Relaxed structures: MgAl

In MgAl, a fraction x of the Al atoms was replaced by In. Every composition used one cell of 8 atoms with 4 of these sites, and the atoms and the lattice relaxed.

MgAl (R-3m), relaxed in PBEsol:
{"group": "R-3m", "cell": {"a": 3.013, "c": 14.584}, "sites": [["Al", "3a", 0, 0, 0], ["Mg", "3b", 0, 0, 0.5]]}

Mg2AlIn (P2/m), relaxed in PBEsol:
{"group": "P2/m", "cell": {"a": 5.141, "b": 3.199, "c": 5.497, "beta": 110.86}, "sites": [["Al", "1f", 0, 0.5, 0.5], ["In", "1a", 0, 0, 0], ["Mg", "1e", 0.5, 0.5, 0], ["Mg", "1g", 0.5, 0, 0.5]]}

MgIn (R-3m), relaxed in PBEsol:
{"group": "R-3m", "cell": {"a": 3.328, "c": 14.364}, "sites": [["In", "3a", 0, 0, 0], ["Mg", "3b", 0, 0, 0.5]]}
